Relaxed structures: SnHf2MoS8

Hydrostatic pressure was applied to SnHf2MoS8. The atoms and the lattice relaxed at each pressure.

SnHf2MoS8 (P3m1), at 8 GPa, relaxed in PBE+D3(BJ) (VASP):
{"group": "P3m1", "cell": {"a": 3.426, "c": 21.233}, "sites": [["Hf", "1a", 0, 0, 0.5003], ["Hf", "1a", 0, 0, 0.7544], ["Mo", "1a", 0, 0, 0.0003], ["S", "1b", "1/3", "2/3", 0.0673], ["S", "1b", "1/3", "2/3", 0.3168], ["S", "1b", "1/3", "2/3", 0.5711], ["S", "1b", "1/3", "2/3", 0.8256], ["S", "1c", "2/3", "1/3", 0.1725], ["S", "1c", "2/3", "1/3", 0.4294], ["S", "1c", "2/3", "1/3", 0.6838], ["S", "1c", "2/3", "1/3", 0.9335], ["Sn", "1a", 0, 0, 0.2449]]}
